Tetragonal Co3CuAg4 from first principles

Co3CuAg4 was built from Co3CuAl4 (P4/mmm) by replacing Al by Ag.

The geometry is from PBEsol (VASP, 500 eV cutoff) under symmetry constraints. Single-point runs followed with mBEEF (VASP). Values from the machine-learned potential SevenNet-0 follow a separate relaxation.

Computing times, on virtual CPUs of a shared AMD EPYC server
Method | k-points | One run
PBEsol (VASP) | 13×13×3 | not given
mBEEF (VASP) | 13×13×3 | not given
r2SCAN (GPAW) | 13×13×3 | 6.7 min on 8 CPUs
SevenNet-0 | n/a | under 1 s on 1 CPU
PBEsol+DMFT (w2dynamics) | 14×14×2 | not given
One run is the wall time to compute the 8-atom cell from scratch, at fixed geometry with those k-points, plus any analysis of its bands, orbitals and charges, which differs between methods. DMFT's k-points and times are for primitive cells, which can have fewer atoms, and one run covers its bands and all the iterations of its loop.

The cell's proportions changed by 41% as it relaxed. A machine-learned potential finds that this structure, once disturbed, distorts and gains at least 33 meV per atom. mBEEF is a meta-GGA that was fitted to molecules, solids and adsorption together. The density of states is a broadened average over interpolated bands, and can be 20% or more from the value at the Fermi level itself. The spins were started parallel, and another order may lie lower.

data_Co3CuAg4
_symmetry_space_group_name_H-M 'P4/mmm'
_symmetry_Int_Tables_number 123
_cell_length_a 2.664
_cell_length_b 2.664
_cell_length_c 15.517
_cell_angle_alpha 90
_cell_angle_beta 90
_cell_angle_gamma 90
loop_
_atom_site_label
_atom_site_fract_x
_atom_site_fract_y
_atom_site_fract_z
Ag1 0.5 0.5 0.1248
Ag2 0.5 0.5 0.3749
Co1 0 0 0
Co2 0 0 0.2497
Cu1 0 0 0.5

Property | PBEsol | SevenNet-0 | mBEEF
Formation energy (eV/atom) | 0.386 | 0.385 | n/a
Spin moment per atom (μB) | 0.65 | n/a | 0.71
Volume per atom (Å³) | 13.76 | 14.65 | n/a
Bulk modulus (GPa) | n/a | 109 | n/a
Density of states at E_F (states/eV per atom) | 1.03 | n/a | 0.38

It has no band gap in PBEsol, and the states at the Fermi level are mainly Co d. The force field EAM has no result, as it relaxes the parent to another structure. Dynamical mean-field theory (PBEsol+DMFT in w2dynamics; U = 7.3 eV and J = 0.88 eV on Co d) describes the paramagnet at 600 K. Such results depend on U and J. The paramagnet is a metal whose quasiparticles are damped, so its mass enhancement is rough. It has a mass enhancement of 10.2 and unscreened d moments of up to 1.7 μB.

At 0 K, SevenNet-0 finds no imaginary vibration at the zone centre. In PBEsol it is unstable against its elements.